Relaxed structures: Co3Sn2Se2

In Co3Sn2Se2, one Sn atom in 8 (8-fold site) was replaced by Ga or Pb. All runs used one cell of 28 atoms, in which the atoms and the lattice relaxed.

Co3Sn2Se2 (R-3m), spin-polarized, relaxed in HSE12 (doubtful):
{"group": "R-3m", "cell": {"a": 5.487, "c": 14.45}, "sites": [["Co", "9d", 0, 0.5, 0.5], ["Se", "6c", 0, 0, 0.2931], ["Sn", "3a", 0, 0, 0], ["Sn", "3b", 0, 0, 0.5]]}

Ga substituting for Sn (8-fold site) in Co3Sn2Se2 (R-3m), 1 in 8, spin-polarized, relaxed in PBEsol:
{"group": "R-3m", "cell": {"a": 10.62, "c": 13.577}, "sites": [["Co", "18g", 0, 0.2458, 0.5], ["Co", "18h", 0.0837, 0.1674, 0.1668], ["Ga", "3b", 0, 0, 0.5], ["Se", "6c", 0, 0, 0.2887], ["Se", "18h", 0.0016, 0.5008, 0.2875], ["Sn", "3a", 0, 0, 0], ["Sn", "9d", 0, 0.5, 0.5], ["Sn", "9e", 0, 0.5, 0]]}

Pb substituting for Sn (8-fold site) in Co3Sn2Se2 (R-3m), 1 in 8, spin-polarized, relaxed in PBEsol:
{"group": "R-3m", "cell": {"a": 10.736, "c": 13.609}, "sites": [["Co", "18g", 0, 0.2559, 0.5], ["Co", "18h", 0.0826, 0.1652, 0.1648], ["Pb", "3b", 0, 0, 0.5], ["Se", "6c", 0, 0, 0.2854], ["Se", "18h", 0.0009, 0.5004, 0.2871], ["Sn", "3a", 0, 0, 0], ["Sn", "9d", 0, 0.5, 0.5], ["Sn", "9e", 0, 0.5, 0]]}
